Relaxed structures: HfRhGe

Films of HfRhGe with (10-10) faces were cut to different thicknesses. Each has the bulk's composition, and bare surfaces. The in-plane lattice was held at the bulk's, and all atoms relaxed.

HfRhGe (P-62m), relaxed in r2SCAN:
{"group": "P-62m", "cell": {"a": 6.573, "c": 3.921}, "sites": [["Ge", "1a", 0, 0, 0], ["Ge", "2d", "1/3", "2/3", 0.5], ["Hf", "3f", 0, 0.5741, 0], ["Rh", "3g", 0, 0.248, 0.5]]}

The (10-10) surface of HfRhGe (P-62m), 5.7 Å film, relaxed in r2SCAN:
9
Lattice="6.5723 0 0 0 3.9219 0 0 0 17.81" pbc="T T F"
Hf 1.963 0 6.713
Ge 6.491 1.961 6.808
Rh 3.916 1.961 7.41
Ge 3.543 0 8.905
Hf 6.237 0 8.905
Rh 1.628 1.961 8.905
Rh 3.916 1.961 10.4
Ge 6.491 1.961 11.002
Hf 1.963 0 11.097

The (10-10) surface of HfRhGe (P-62m), 5.7 Å film, relaxed in PBEsol:
9
Lattice="6.5449 0 0 0 3.8905 0 0 0 17.81" pbc="T T F"
Hf 1.954 0 6.738
Ge 6.45 1.945 6.815
Rh 3.925 1.945 7.433
Ge 3.521 0 8.905
Hf 6.196 0 8.905
Rh 1.621 1.945 8.905
Rh 3.925 1.945 10.377
Ge 6.45 1.945 10.995
Hf 1.954 0 11.072

The (10-10) surface of HfRhGe (P-62m), 11.3 Å film, relaxed in r2SCAN:
18
Lattice="6.5723 0 0 0 3.9219 0 0 0 23.478" pbc="T T F"
Hf 2.005 0 6.742
Ge 6.563 1.961 6.691
Rh 4.104 1.961 7.581
Hf 6.101 0 8.675
Rh 1.642 1.961 8.793
Ge 3.357 0 9.048
Rh 4.032 1.961 10.42
Ge 6.52 1.961 10.671
Hf 1.826 0 11.383
Hf 5.112 0 12.095
Ge 3.234 1.961 12.807
Rh 0.746 1.961 13.058
Ge 0.07 0 14.43
Rh 4.928 1.961 14.685
Hf 2.814 0 14.803
Rh 0.817 1.961 15.897
Hf 5.291 0 16.736
Ge 3.277 1.961 16.787

The (10-10) surface of HfRhGe (P-62m), 11.3 Å film, relaxed in PBEsol:
18
Lattice="6.5449 0 0 0 3.8905 0 0 0 23.478" pbc="T T F"
Ge 6.512 1.945 6.705
Hf 2.006 0 6.77
Rh 4.082 1.945 7.595
Hf 6.074 0 8.711
Rh 1.632 1.945 8.797
Ge 3.346 0 9.061
Rh 4.021 1.945 10.419
Ge 6.499 1.945 10.681
Hf 1.825 0 11.375
Hf 5.098 0 12.103
Ge 3.226 1.945 12.797
Rh 0.748 1.945 13.059
Ge 0.073 0 14.417
Rh 4.905 1.945 14.681
Hf 2.802 0 14.767
Rh 0.81 1.945 15.883
Hf 5.278 0 16.708
Ge 3.239 1.945 16.773

The (10-10) surface of HfRhGe (P-62m), 17.0 Å film, relaxed in r2SCAN:
27
Lattice="6.5723 0 0 0 3.9219 0 0 0 29.1459" pbc="T T F"
Hf 2.011 0 6.74
Ge 6.571 1.961 6.706
Rh 4.105 1.961 7.552
Hf 6.136 0 8.704
Rh 1.657 1.961 8.806
Ge 3.393 0 9.023
Rh 4.08 1.961 10.38
Ge 6.553 1.961 10.716
Hf 1.847 0 11.336
Hf 5.136 0 12.122
Ge 3.242 1.961 12.706
Rh 0.765 1.961 13.158
Hf 2.746 0 14.573
Ge 6.509 0 14.573
Rh 4.912 1.961 14.573
Rh 0.765 1.961 15.988
Ge 3.242 1.961 16.44
Hf 5.136 0 17.024
Hf 1.847 0 17.81
Ge 6.553 1.961 18.43
Rh 4.08 1.961 18.766
Ge 3.393 0 20.123
Rh 1.657 1.961 20.34
Hf 6.136 0 20.441
Rh 4.105 1.961 21.594
Hf 2.011 0 22.406
Ge 6.571 1.961 22.44

The (10-10) surface of HfRhGe (P-62m), 17.0 Å film, relaxed in PBEsol:
27
Lattice="6.5449 0 0 0 3.8905 0 0 0 29.1459" pbc="T T F"
Ge 6.521 1.945 6.734
Hf 2.004 0 6.777
Rh 4.087 1.945 7.578
Hf 6.104 0 8.749
Rh 1.648 1.945 8.82
Ge 3.376 0 9.045
Rh 4.069 1.945 10.389
Ge 6.532 1.945 10.736
Hf 1.847 0 11.342
Hf 5.122 0 12.141
Ge 3.23 1.945 12.713
Rh 0.761 1.945 13.165
Hf 2.727 0 14.573
Ge 6.49 0 14.573
Rh 4.9 1.945 14.573
Rh 0.761 1.945 15.981
Ge 3.23 1.945 16.433
Hf 5.122 0 17.005
Hf 1.847 0 17.804
Ge 6.532 1.945 18.41
Rh 4.069 1.945 18.757
Ge 3.376 0 20.101
Rh 1.648 1.945 20.325
Hf 6.104 0 20.397
Rh 4.087 1.945 21.568
Hf 2.004 0 22.369
Ge 6.521 1.945 22.412

The (10-10) surface of HfRhGe (P-62m), 22.7 Å film, relaxed in r2SCAN:
36
Lattice="6.5723 0 0 0 3.9219 0 0 0 34.8139" pbc="T T F"
Hf 2.02 0 6.726
Ge 0.008 1.961 6.69
Rh 4.116 1.961 7.543
Hf 6.139 0 8.684
Rh 1.666 1.961 8.788
Ge 3.396 0 9.014
Rh 4.083 1.961 10.373
Ge 6.56 1.961 10.693
Hf 1.854 0 11.334
Hf 5.14 0 12.099
Ge 3.254 1.961 12.709
Rh 0.777 1.961 13.126
Ge 6.536 0 14.533
Hf 2.767 0 14.586
Rh 4.918 1.961 14.587
Rh 0.789 1.961 15.953
Ge 3.26 1.961 16.478
Hf 5.154 0 16.968
Hf 1.867 0 17.845
Ge 6.546 1.961 18.336
Rh 4.075 1.961 18.861
Hf 6.053 0 20.228
Rh 1.632 1.961 20.227
Ge 3.249 0 20.28
Rh 4.063 1.961 21.688
Ge 6.54 1.961 22.105
Hf 1.854 0 22.715
Hf 5.14 0 23.48
Ge 3.274 1.961 24.121
Rh 0.797 1.961 24.441
Ge 0.11 0 25.8
Rh 4.952 1.961 26.026
Hf 2.853 0 26.13
Rh 0.83 1.961 27.271
Hf 5.306 0 28.088
Ge 3.294 1.961 28.124

The (10-10) surface of HfRhGe (P-62m), 22.7 Å film, relaxed in PBEsol:
36
Lattice="6.5449 0 0 0 3.8905 0 0 0 34.8139" pbc="T T F"
Ge 6.528 1.945 6.73
Hf 2.013 0 6.773
Rh 4.094 1.945 7.578
Hf 6.109 0 8.745
Rh 1.654 1.945 8.817
Ge 3.379 0 9.046
Rh 4.07 1.945 10.391
Ge 6.537 1.945 10.728
Hf 1.854 0 11.349
Hf 5.126 0 12.134
Ge 3.241 1.945 12.725
Rh 0.773 1.945 13.149
Hf 2.748 0 14.596
Ge 6.513 0 14.55
Rh 4.906 1.945 14.593
Rh 0.787 1.945 15.957
Ge 3.25 1.945 16.479
Hf 5.14 0 16.965
Hf 1.867 0 17.849
Ge 6.522 1.945 18.335
Rh 4.059 1.945 18.857
Hf 6.021 0 20.218
Rh 1.634 1.945 20.221
Ge 3.241 0 20.264
Rh 4.045 1.945 21.665
Ge 6.514 1.945 22.089
Hf 1.854 0 22.68
Hf 5.126 0 23.465
Ge 3.264 1.945 24.086
Rh 0.798 1.945 24.423
Ge 0.107 0 25.768
Rh 4.926 1.945 25.997
Hf 2.836 0 26.069
Rh 0.821 1.945 27.236
Hf 5.285 0 28.041
Ge 3.255 1.945 28.084
